Relaxed structures: HfTiO4

In HfTiO4, a fraction x of the Hf atoms was replaced by Zr. Every composition used one cell of 12 atoms with 2 of these sites, and the atoms and the lattice relaxed.

HfTiO4 (C2), relaxed in PBEsol (VASP):
{"group": "C2", "cell": {"a": 5.499, "b": 5.506, "c": 5.679, "beta": 118.42}, "sites": [["Hf", "2b", 0, 0.1313, 0.5], ["O", "4c", 0.1958, 0.8795, 0.3933], ["O", "4c", 0.2163, 0.1269, 0.9264], ["Ti", "2a", 0, 0.8559, 0]]}

HfZrTi2O8 (C2), relaxed in PBEsol (VASP):
{"group": "C2", "cell": {"a": 10.036, "b": 5.52, "c": 5.511, "beta": 90.64}, "sites": [["Hf", "2a", 0, 0.3824, 0], ["O", "4c", 0.0544, 0.6295, 0.7504], ["O", "4c", 0.0547, 0.1309, 0.2475], ["O", "4c", 0.213, 0.377, 0.9966], ["O", "4c", 0.2147, 0.8767, 0.4959], ["Ti", "4c", 0.2499, 0.6034, 0.7505], ["Zr", "2b", 0, 0.8825, 0.5]]}
